Crystal record: Ca3HgZn2Te6 (P3m1)

This crystal was modelled from Mg3HgZn2Te6 (P3m1; itself made from ZnTe by substitution) by replacing Mg by Ca.

How was it computed?
Structure relaxed by HSE06 in our DFT code. Relaxed separately: r2SCAN (our DFT code) and the machine-learned potential PET-OMat-S+D3(BJ).

Computing times, on virtual CPUs of a shared AMD EPYC server
Method | k-points | One run
HSE06 (our DFT code) | 7×7×1 | 2.1 min on 4 CPUs
HSE06 (VASP) | 4×4×1 | not given
r2SCAN (our DFT code) | 7×7×1 | 96 s on 1 CPU
rSCAN (VASP) | 7×7×1 | not given
DD-r2SCANH (VASP) | 4×4×1 | not given
PET-OMat-S+D3(BJ) | n/a | 1.6 s on 1 CPU
One run is the wall time to compute the 12-atom cell from scratch, at fixed geometry with those k-points, plus any analysis of its bands, orbitals and charges, which differs between methods. One run of DD-r2SCANH (VASP) leaves out the run for its permittivity. Semilocal runs correct the energies, forces and stresses of HSE06 (VASP) for a coarse k-mesh, and a single run's time leaves them out.

A machine-learned potential finds that this structure, once disturbed, distorts and gains at least 73 meV per atom. Spin-orbit coupling is left out of the properties listed below, though the crystal holds Hg and Te.

Where are the atoms?
The crystal is trigonal (P3m1). Its primitive cell in POSCAR format:
Ca3HgZn2Te6
1.0
4.653 0 0
-2.3265 4.0296 0
0 0 23.8918
Ca Zn Te Hg
3 2 6 1
Direct
0 0 0.1648
0 0 0.4934
0.6667 0.3333 0.6774
0.6667 0.3333 0.9985
0.6667 0.3333 0.3278
0.6667 0.3333 0.11
0 0 0.2947
0.6667 0.3333 0.4388
0 0 0.6215
0.6667 0.3333 0.8069
0 0 0.9673
0 0 0.8488

What does the calculation predict?
Property | Method and value
Band gap (eV) | HSE06 gives 1.34, r2SCAN gives 1.00
Formation energy (eV/atom) | HSE06 gives −0.971, r2SCAN gives −0.962, PET-OMat-S+D3(BJ) gives −0.745
Volume per atom (Å³) | HSE06 gives 37.33, r2SCAN gives 37.04, PET-OMat-S+D3(BJ) gives 36.11
Harmonic-mean electron mass (m_e) | r2SCAN gives 0.136

In HSE06 the gap is direct; the valence edge is mainly Te p; the conduction edge is mainly Te s, Zn s and Hg s. LDA in the program VASP disagrees on the band gap, giving 0.58 eV. AK13 in the program VASP disagrees on the harmonic-mean electron mass, giving 0.246 m_e.

What is known of its stability?
At 0 K, PBEsol in our DFT code finds a vibration that is very soft or unstable.